Computed properties of NbW2IrO8 (Cmmm)

The starting structure is that of IrO2 (P4_2/mnm), with 1/2 of the Ir replaced by W and 1/4 of the Ir replaced by Nb in one ordered arrangement.

We optimised the atoms and lattice with plane-wave PBE in VASP, keeping the symmetry. For comparison we relaxed it with the machine-learned potential PET-OMAD-S.

Computing times, on virtual CPUs of a shared server
Method | k-points | One run
PBE (VASP) | 7×7×6 | 5.9 min on 2 CPUs
PET-OMAD-S | n/a | under 1 s on 1 CPU
One run is the wall time to compute the 12-atom cell from scratch, at fixed geometry with those k-points, plus any analysis of its bands, orbitals and charges, which differs between methods.

A machine-learned potential finds that this structure, once disturbed, distorts and gains at least 6 meV per atom. The density of states is a broadened average over interpolated bands, and can be 20% or more from the value at the Fermi level itself. The orbitals' densities at the program's own Fermi level add up to more than the PBE density of states. Two such values in three are over 10% too low, and some by half. The k-mesh alone can make changes of about 3% in the density of states, so its trend here is hardly resolved.

data_NbW2IrO8
_symmetry_space_group_name_H-M 'Cmmm'
_symmetry_Int_Tables_number 65
_cell_length_a 6.924
_cell_length_b 6.973
_cell_length_c 5.719
_cell_angle_alpha 90
_cell_angle_beta 90
_cell_angle_gamma 90
loop_
_atom_site_label
_atom_site_fract_x
_atom_site_fract_y
_atom_site_fract_z
O1 0.2819 0 0.2592
O2 0 0.215 0
O3 0 0.2062 0.5
Nb1 0 0.5 0.5
W1 0 0 0.2295
Ir1 0 0.5 0

Property | Method and value
Formation energy (eV/atom) | PBE gives −1.806
Volume per atom (Å³) | PBE gives 11.51, PET-OMAD-S gives 11.16
Density of states within 0.4 eV of E_F (states/eV per atom) | PBE gives 0.48

It has no band gap in PBE, and the states at the Fermi level are mainly W d and Nb d.

At 0 K, PET-OMAD-S finds it unstable, with imaginary vibration at the zone centre (down to 64i cm⁻¹).